Co5NiP3 (Amm2)

This crystal was modelled from Ni2P (P-62m) by replacing 83.3% of the Ni by Co in an ordered pattern.

Method
PBE: plane-wave DFT (VASP), gave the structure
PET-OMat-S: machine-learned potential, relaxed for itself
LAK: meta-GGA DFT (VASP), at the PBE geometry

Computing times, on virtual CPUs of a shared server
Method | k-points | One run
PBE (VASP) | 6×6×9 | 2.9 min on 2 CPUs
LAK (VASP) | 6×6×9 | 13 min on 4 CPUs
PET-OMat-S | n/a | under 1 s on 1 CPU
One run is the wall time to compute the 9-atom cell from scratch, at fixed geometry with those k-points, plus any analysis of its bands, orbitals and charges, which differs between methods.

The density of states is a broadened average over interpolated bands, and can be 20% or more from the value at the Fermi level itself. The formation energy's elemental references include orthorhombic P. Bulk Co5NiP3 was computed with parallel spins. At its relaxed geometry under PBE, one antiparallel start ends about 25 meV per magnetic atom higher, and no other order was tried.

Structure
The crystal is orthorhombic (Amm2). Its primitive cell in extended XYZ format, in Å:
9
Lattice="0 2.8895 -4.9685 0 2.858 4.9503 3.394 0 0" pbc="T T T"
P 0 2.899 1.639
P 1.697 2.839 4.917
P 0 2.859 -1.638
Co 1.697 1.777 -2.986
Co 1.697 1.705 2.954
Co 0 4.266 -0.022
Co 1.697 2.274 0.027
Co 0 3.595 3.665
Ni 0 0.745 1.29

Properties
Property | PBE | PET-OMat-S | LAK
Formation energy (eV/atom) | −0.509 | −0.513 | n/a
Spin moment per atom (μB) | 0.25 | n/a | 0.44
Volume per atom (Å³) | 10.75 | 10.74 | n/a
Bulk modulus (GPa) | n/a | 208 | n/a
Density of states within 0.4 eV of E_F (states/eV per atom) | 0.89 | n/a | 0.48

It has no band gap in PBE, and the states at the Fermi level are mainly Co d.

Stability
At 0 K, PET-OMat-S finds no imaginary vibration in a supercell of 18 atoms.